Relaxed structures: MgO

Biaxial strain was applied to MgO in the (11-20) plane. Positive strain is tensile. The atoms and the rest of the lattice relaxed, so that the only stress is the imposed one.

MgO (P63mc), -3% biaxial strain in the (11-20) plane, relaxed in PBEsol (VASP):
{"group": "Cmc2_1", "cell": {"a": 3.421, "b": 5.546, "c": 4.865}, "sites": [["Mg", "4a", 0, 0.3287, 0.4853], ["O", "4a", 0, 0.3268, 0.895]]}

MgO (P63mc), -1.5% biaxial strain in the (11-20) plane, relaxed in PBEsol (VASP):
{"group": "Cmc2_1", "cell": {"a": 3.357, "b": 5.632, "c": 4.94}, "sites": [["Mg", "4a", 0, 0.3312, 0.4888], ["O", "4a", 0, 0.3304, 0.8915]]}

MgO (P63mc), +1.5% biaxial strain in the (11-20) plane, relaxed in PBEsol (VASP):
{"group": "Cmc2_1", "cell": {"a": 3.252, "b": 5.803, "c": 5.091}, "sites": [["Mg", "4a", 0, 0.335, 0.9938], ["O", "4a", 0, 0.3359, 0.3865]]}

MgO (P63mc), +3% biaxial strain in the (11-20) plane, relaxed in PBEsol (VASP):
{"group": "Cmc2_1", "cell": {"a": 3.212, "b": 5.889, "c": 5.166}, "sites": [["Mg", "4a", 0, 0.3363, 0.9957], ["O", "4a", 0, 0.3379, 0.3846]]}

MgO (P63mc), +3% biaxial strain in the (11-20) plane, other dimensions held, relaxed in PBEsol (VASP):
{"group": "Cmc2_1", "cell": {"a": 3.301, "b": 5.889, "c": 5.166}, "sites": [["Mg", "4a", 0, 0.3349, 0.9942], ["O", "4a", 0, 0.3357, 0.3861]]}
